Relaxed structures: Ca4Pt4Si3Ge

In Ca4Pt4Si3Ge, every Pt atom was replaced by Ni, Ir or Au. Each began in the structure of Ca4Pt4Si3Ge, and the atoms and the lattice relaxed within its symmetry.

Ca4Pt4Si3Ge (R3), relaxed in LDA (our DFT code):
{"group": "R3", "cell": {"a": 8.892, "c": 10.841}, "sites": [["Ca", "3a", 0, 0, 0.1254], ["Ca", "9b", 0.0003, 0.7493, 0.6254], ["Ge", "3a", 0, 0, 0.4251], ["Pt", "3a", 0, 0, 0.8238], ["Pt", "9b", 0.1102, 0.3765, 0.0571], ["Si", "9b", 0.0553, 0.449, 0.526]]}

Ca4Pt4Si3Ge (R3), relaxed in HSE06 (our DFT code):
{"group": "R3", "cell": {"a": 9.033, "c": 11.029}, "sites": [["Ca", "3a", 0, 0, 0.1239], ["Ca", "9b", 0.083, 0.6679, 0.2929], ["Ge", "3a", 0, 0, 0.4211], ["Pt", "3a", 0, 0, 0.8284], ["Pt", "9b", 0.1069, 0.3788, 0.0555], ["Si", "9b", 0.0553, 0.2756, 0.8605]]}

Ca4Pt4Si3Ge (R3), relaxed in HSE12s (our DFT code):
{"group": "R3", "cell": {"a": 9.029, "c": 11.023}, "sites": [["Ca", "3a", 0, 0, 0.1231], ["Ca", "9b", 0.0837, 0.6691, 0.2932], ["Ge", "3a", 0, 0, 0.4207], ["Pt", "3a", 0, 0, 0.8291], ["Pt", "9b", 0.1063, 0.3793, 0.0552], ["Si", "9b", 0.0546, 0.2752, 0.8607]]}

Ca4Ni4Si3Ge (R3), relaxed in r2SCAN (our DFT code):
{"group": "R3", "cell": {"a": 8.67, "c": 10.592}, "sites": [["Ca", "3a", 0, 0, 0.1139], ["Ca", "9b", 0.09, 0.6806, 0.296], ["Ge", "3a", 0, 0, 0.412], ["Ni", "3a", 0, 0, 0.8358], ["Ni", "9b", 0.1032, 0.3847, 0.0537], ["Si", "9b", 0.0464, 0.2714, 0.8631]]}

Ca4Ni4Si3Ge (R3), relaxed in PBEsol (VASP):
{"group": "R3", "cell": {"a": 8.624, "c": 10.541}, "sites": [["Ca", "3a", 0, 0, 0.1132], ["Ca", "9b", 0.0899, 0.6808, 0.2961], ["Ge", "3a", 0, 0, 0.4124], ["Ni", "3a", 0, 0, 0.8339], ["Ni", "9b", 0.1044, 0.3837, 0.0545], ["Si", "9b", 0.0476, 0.272, 0.8629]]}

Ca4Ni4Si3Ge (R3), relaxed in LDA (our DFT code):
{"group": "R3", "cell": {"a": 8.517, "c": 10.403}, "sites": [["Ca", "3a", 0, 0, 0.1123], ["Ca", "9b", 0.0908, 0.6824, 0.2963], ["Ge", "3a", 0, 0, 0.4125], ["Ni", "3a", 0, 0, 0.8326], ["Ni", "9b", 0.1053, 0.3831, 0.0549], ["Si", "9b", 0.0475, 0.2718, 0.863]]}

Ca4Ni4Si3Ge (R3), relaxed in HSE06 (our DFT code):
{"group": "R3", "cell": {"a": 8.677, "c": 10.604}, "sites": [["Ca", "3a", 0, 0, 0.1133], ["Ca", "9b", 0.0899, 0.6808, 0.2962], ["Ge", "3a", 0, 0, 0.4104], ["Ni", "3a", 0, 0, 0.8365], ["Ni", "9b", 0.1022, 0.3847, 0.0535], ["Si", "9b", 0.0446, 0.2704, 0.8635]]}

Ca4Ni4Si3Ge (R3), relaxed in HSE12s (our DFT code):
{"group": "R3", "cell": {"a": 8.667, "c": 10.588}, "sites": [["Ca", "3a", 0, 0, 0.1128], ["Ca", "9b", 0.0903, 0.6815, 0.2964], ["Ge", "3a", 0, 0, 0.4098], ["Ni", "3a", 0, 0, 0.8373], ["Ni", "9b", 0.1015, 0.385, 0.0533], ["Si", "9b", 0.0439, 0.2699, 0.8637]]}

Ca4Ir4Si3Ge (R3), unstable to distortion according to a learned potential, relaxed in PBEsol (VASP):
{"group": "R3", "cell": {"a": 8.971, "c": 10.893}, "sites": [["Ca", "3a", 0, 0, 0.1045], ["Ca", "9b", 0.0928, 0.6889, 0.2969], ["Ge", "3a", 0, 0, 0.4158], ["Ir", "3a", 0, 0, 0.8203], ["Ir", "9b", 0.1076, 0.3784, 0.0585], ["Si", "9b", 0.0467, 0.2692, 0.8645]]}

Ca4Ir4Si3Ge (R3), unstable to distortion according to a learned potential, relaxed in LDA (our DFT code):
{"group": "R3", "cell": {"a": 8.888, "c": 10.759}, "sites": [["Ca", "3a", 0, 0, 0.1042], ["Ca", "9b", 0.0934, 0.6901, 0.2972], ["Ge", "3a", 0, 0, 0.4171], ["Ir", "3a", 0, 0, 0.8191], ["Ir", "9b", 0.109, 0.3775, 0.0589], ["Si", "9b", 0.0474, 0.2695, 0.8638]]}

Ca4Ir4Si3Ge (R3), unstable to distortion according to a learned potential, relaxed in HSE06 (our DFT code):
{"group": "R3", "cell": {"a": 9.041, "c": 10.88}, "sites": [["Ca", "3a", 0, 0, 0.1045], ["Ca", "9b", 0.0924, 0.688, 0.2965], ["Ge", "3a", 0, 0, 0.4127], ["Ir", "3a", 0, 0, 0.8243], ["Ir", "9b", 0.1046, 0.3812, 0.0576], ["Si", "9b", 0.0424, 0.2661, 0.8655]]}

Ca4Ir4Si3Ge (R3), unstable to distortion according to a learned potential, relaxed in HSE12s (our DFT code):
{"group": "R3", "cell": {"a": 9.043, "c": 10.843}, "sites": [["Ca", "3a", 0, 0, 0.1048], ["Ca", "9b", 0.0931, 0.6885, 0.2971], ["Ge", "3a", 0, 0, 0.4119], ["Ir", "3a", 0, 0, 0.8265], ["Ir", "9b", 0.105, 0.3817, 0.057], ["Si", "9b", 0.0415, 0.266, 0.8649]]}

Ca4Au4Si3Ge (R3), relaxed in PBEsol (VASP):
{"group": "R3", "cell": {"a": 9.099, "c": 11.172}, "sites": [["Au", "3a", 0, 0, 0.8247], ["Au", "9b", 0.1102, 0.3764, 0.056], ["Ca", "3a", 0, 0, 0.1529], ["Ca", "9b", 0.0334, 0.7652, 0.6172], ["Ge", "3a", 0, 0, 0.4461], ["Si", "9b", 0.0407, 0.4621, 0.5189]]}

Ca4Au4Si3Ge (R3), relaxed in LDA (our DFT code):
{"group": "R3", "cell": {"a": 9.001, "c": 11.038}, "sites": [["Au", "3a", 0, 0, 0.823], ["Au", "9b", 0.1117, 0.3754, 0.0567], ["Ca", "3a", 0, 0, 0.154], ["Ca", "9b", 0.0345, 0.7659, 0.6166], ["Ge", "3a", 0, 0, 0.4471], ["Si", "9b", 0.0402, 0.4627, 0.5187]]}

Ca4Au4Si3Ge (R3), relaxed in HSE06 (our DFT code):
{"group": "R3", "cell": {"a": 9.185, "c": 11.286}, "sites": [["Au", "3a", 0, 0, 0.8271], ["Au", "9b", 0.1081, 0.3776, 0.0551], ["Ca", "3a", 0, 0, 0.154], ["Ca", "9b", 0.0347, 0.7658, 0.617], ["Ge", "3a", 0, 0, 0.4454], ["Si", "9b", 0.041, 0.4619, 0.5191]]}

Ca4Au4Si3Ge (R3), relaxed in HSE12s (our DFT code):
{"group": "R3", "cell": {"a": 9.192, "c": 11.299}, "sites": [["Au", "3a", 0, 0, 0.8275], ["Au", "9b", 0.1078, 0.3779, 0.0549], ["Ca", "3a", 0, 0, 0.1538], ["Ca", "9b", 0.0344, 0.7656, 0.6172], ["Ge", "3a", 0, 0, 0.4451], ["Si", "9b", 0.0411, 0.4618, 0.5191]]}

Ca4Ni4Si3Ge (R3), held on the lattice of Ca4Pt4Si3Ge, relaxed in r2SCAN (our DFT code):
{"group": "R3", "cell": {"a": 9.025, "c": 11.003}, "sites": [["Ca", "3a", 0, 0, 0.1118], ["Ca", "9b", 0.0913, 0.682, 0.2968], ["Ge", "3a", 0, 0, 0.4078], ["Ni", "3a", 0, 0, 0.8415], ["Ni", "9b", 0.0987, 0.3881, 0.0518], ["Si", "9b", 0.0414, 0.2687, 0.8643]]}

Ca4Ni4Si3Ge (R3), held on the lattice of Ca4Pt4Si3Ge, relaxed in PBEsol (VASP):
{"group": "R3", "cell": {"a": 8.981, "c": 10.955}, "sites": [["Ca", "3a", 0, 0, 0.1103], ["Ca", "9b", 0.0917, 0.6833, 0.2972], ["Ge", "3a", 0, 0, 0.4076], ["Ni", "3a", 0, 0, 0.8403], ["Ni", "9b", 0.0997, 0.3876, 0.0523], ["Si", "9b", 0.0416, 0.2689, 0.8644]]}

Ca4Ni4Si3Ge (R3), held on the lattice of Ca4Pt4Si3Ge, relaxed in LDA (our DFT code):
{"group": "R3", "cell": {"a": 8.892, "c": 10.844}, "sites": [["Ca", "3a", 0, 0, 0.108], ["Ca", "9b", 0.0937, 0.6868, 0.2979], ["Ge", "3a", 0, 0, 0.407], ["Ni", "3a", 0, 0, 0.84], ["Ni", "9b", 0.1, 0.3876, 0.0525], ["Si", "9b", 0.0406, 0.2683, 0.8646]]}

Ca4Ni4Si3Ge (R3), held on the lattice of Ca4Pt4Si3Ge, relaxed in HSE06 (our DFT code):
{"group": "R3", "cell": {"a": 9.037, "c": 11.023}, "sites": [["Ca", "3a", 0, 0, 0.1109], ["Ca", "9b", 0.0913, 0.6826, 0.2972], ["Ge", "3a", 0, 0, 0.4061], ["Ni", "3a", 0, 0, 0.8422], ["Ni", "9b", 0.0977, 0.3879, 0.0516], ["Si", "9b", 0.0393, 0.2676, 0.8648]]}

Ca4Ni4Si3Ge (R3), held on the lattice of Ca4Pt4Si3Ge, relaxed in HSE12s (our DFT code):
{"group": "R3", "cell": {"a": 9.032, "c": 11.017}, "sites": [["Ca", "3a", 0, 0, 0.1104], ["Ca", "9b", 0.0917, 0.6834, 0.2974], ["Ge", "3a", 0, 0, 0.4057], ["Ni", "3a", 0, 0, 0.8429], ["Ni", "9b", 0.097, 0.3881, 0.0513], ["Si", "9b", 0.0386, 0.2672, 0.865]]}
